Co3Ni3Cd2C2 (Pmmm)

The starting structure is that of MgCNi3 (Pm-3m), with half of the Ni replaced by Co and Mg replaced by Cd in one ordered arrangement.

Quantum ESPRESSO relaxed the cell in PBE, with GBRV 1.5 ultrasoft PBE pseudopotentials, cutoffs of 45 Ry for the orbitals and 360 Ry for the density, and Gaussian smearing of 0.1 eV. A copy was also relaxed with the machine-learned potential MACE-MPA-0 and LDA (VASP).

Computing times, on virtual CPUs of a shared server
Method | k-points | One run
PBE (Quantum ESPRESSO) | 8×8×4 | 2.4 min on 8 CPUs
LDA (VASP) | 8×8×4 | not given
r2SCAN (VASP) | 8×8×4 | not given
MACE-MPA-0 | n/a | under 1 s on 1 CPU
One run is the wall time to compute the 10-atom cell from scratch, at fixed geometry with those k-points, plus any analysis of its bands, orbitals and charges, which differs between methods.

The density of states is a broadened average over interpolated bands, and can be 20% or more from the value at the Fermi level itself. The properties listed below are for a state with no moment on Co or Ni. The formation energy's elemental references include diamond-cubic C.

Property | Method and value
Formation energy (eV/atom) | PBE gives 0.059, MACE-MPA-0 gives 0.097, LDA gives −0.030
Volume per atom (Å³) | PBE gives 11.34, MACE-MPA-0 gives 11.39, LDA gives 10.63
Bulk modulus (GPa) | MACE-MPA-0 gives 163
Density of states at E_F (states/eV per atom) | PBE gives 0.66, LDA gives 0.62

It has no band gap in PBE, and the states at the Fermi level are mainly Co d and Ni d.

At 0 K, MACE-MPA-0 finds no imaginary vibration in a supercell of 40 atoms. In PBE it is unstable against its elements.

The crystal is orthorhombic, Pmmm (No. 47), with a = 3.778 Å, b = 3.908 Å, c = 7.682 Å. Its sites are C 2t (1/2, 1/2, 0.252); Co 2r (0, 1/2, 0.251), 1h (1/2, 1/2, 1/2); Ni 1f (1/2, 1/2, 0), 2s (1/2, 0, 0.256); Cd 1a (0, 0, 0), 1c (0, 0, 1/2).